Relaxed structures: TaRuCo2

Shear strain was applied to TaRuCo2 between [110] and [001]. The strain is the decrease of the right angle between them, in hundredths of a radian. Only the atoms relaxed in the strained cells.

TaRuCo2 (P4/mmm), +1.8% shear strain between [110] and [001], relaxed in PBE (VASP):
{"group": "C2/m", "cell": {"a": 5.288, "b": 5.287, "c": 3.715, "beta": 91.03}, "sites": [["Co", "4f", 0.25, 0.25, 0.5], ["Ru", "2b", 0, 0.5, 0], ["Ta", "2a", 0, 0, 0]]}

TaRuCo2 (P4/mmm), +3.6% shear strain between [110] and [001], relaxed in PBE (VASP):
{"group": "C2/m", "cell": {"a": 5.288, "b": 5.287, "c": 3.715, "beta": 92.06}, "sites": [["Co", "4f", 0.25, 0.25, 0.5], ["Ru", "2b", 0, 0.5, 0], ["Ta", "2a", 0, 0, 0]]}

TaRuCo2 (P4/mmm), +5.4% shear strain between [110] and [001], relaxed in PBE (VASP):
{"group": "C2/m", "cell": {"a": 5.289, "b": 5.287, "c": 3.716, "beta": 93.09}, "sites": [["Co", "4f", 0.25, 0.25, 0.5], ["Ru", "2b", 0, 0.5, 0], ["Ta", "2a", 0, 0, 0]]}
